Computed properties of Ta2W2TiC5 (I4/mmm)

The starting structure is that of TaC (Fm-3m), with 2/5 of the Ta replaced by W and 1/5 of the Ta replaced by Ti in one ordered arrangement.

The geometry is from PBEsol (VASP, 520 eV cutoff) under symmetry constraints. Values from the machine-learned potential PET-MAD-S 1.6 follow a separate relaxation.

Computing times, on virtual CPUs of a shared Intel Xeon server
Method | k-points | One run
PBEsol (VASP) | 9×9×9 | 3.4 min on 1 CPU
r2SCAN (VASP) | 9×9×9 | 3.3 min on 2 CPUs
PET-MAD-S 1.6 | n/a | under 1 s on 1 CPU
One run is the wall time to compute the 10-atom cell from scratch, at fixed geometry with those k-points, plus any analysis of its bands, orbitals and charges, which differs between methods.

The formation energy's elemental references include diamond-cubic C. The density of states is a broadened average over interpolated bands, and can be 20% or more from the value at the Fermi level itself.

The crystal is tetragonal (I4/mmm). Its primitive cell in POSCAR format:
Ta2W2TiC5
1.0
0 -3.0978 0
-3.0978 0 0
1.5489 -1.5489 -10.9025
C Ti Ta W
5 1 2 2
Direct
0.8013 0.1987 0.3973
0.4022 0.5978 0.1956
0 0 0
0.5978 0.4022 0.8044
0.1987 0.8013 0.6027
0.5 0.5 0
0.6992 0.3008 0.6016
0.3008 0.6992 0.3984
0.9041 0.0959 0.1917
0.0959 0.9041 0.8083

Property | PBEsol | PET-MAD-S 1.6
Formation energy (eV/atom) | −0.425 | −0.448
Volume per atom (Å³) | 10.46 | 10.60
Bulk modulus (GPa) | 347 | 293
Density of states at E_F (states/eV per atom) | 0.37 | n/a
Shear modulus (GPa) | 209 | 167
Debye temperature from elasticity (K) | 599 | 538
Highest phonon at Γ (cm⁻¹) | 729 | 677

It has no band gap in PBEsol, and the states at the Fermi level are mainly W d and Ta d.

At 0 K, PBEsol finds no imaginary vibration at the zone centre, though PET-MAD-S 1.6 finds it unstable, with imaginary vibration in a supercell of 40 atoms (down to 114i cm⁻¹).